Trigonal Ge2BiSbTe5 from first principles

The starting structure is that of Ge2Bi2Te5 (R3m), with 1/2 of the Bi replaced by Sb in one ordered arrangement.

How was it computed?
rev-vdW-DF2: plane-wave DFT (Quantum ESPRESSO), gave the structure
r2SCAN+rVV10: meta-GGA DFT (VASP), at the rev-vdW-DF2 geometry
optB88-vdW: plane-wave DFT (VASP), at the rev-vdW-DF2 geometry

Computing times, on virtual CPUs of a shared server
Method | k-points | One run
rev-vdW-DF2 (Quantum ESPRESSO) | 7×7×7 | 8.5 min on 8 CPUs
optB88-vdW (VASP) | 7×7×7 | not given
r2SCAN+rVV10 (VASP) | 7×7×7 | not given
One run is the wall time to compute the 9-atom cell from scratch, at fixed geometry with those k-points, plus any analysis of its bands, orbitals and charges, which differs between methods.

Spin-orbit coupling is left out of the properties listed below, though the crystal holds Bi and Te.

What does the calculation predict?
Property | Method and value
Band gap (eV) | r2SCAN+rVV10 gives 0.27, optB88-vdW gives 0.21
Formation energy (eV/atom) | rev-vdW-DF2 gives −0.124
Volume per atom (Å³) | rev-vdW-DF2 gives 31.24

Where are the atoms?
{"space_group": "R3m (No. 160, hexagonal axes)", "abc_angstrom": [4.261, 4.261, 53.661], "angles": [90, 90, 120], "sites": [["Ge", "3a", 0, 0, 0.0916], ["Ge", "3a", 0, 0, 0.492], ["Sb", "3a", 0, 0, 0.3095], ["Te", "3a", 0, 0, 0.6044], ["Te", "3a", 0, 0, 0.7986], ["Te", "3a", 0, 0, 0.1979], ["Te", "3a", 0, 0, 0.0082], ["Te", "3a", 0, 0, 0.3985], ["Bi", "3a", 0, 0, 0.8993]]}

Ge has 6 Te at 2.84 to 3.28 Å; Bi has 6 Te at 3.08 to 3.21 Å; Sb has 6 Te at 3.00 to 3.21 Å.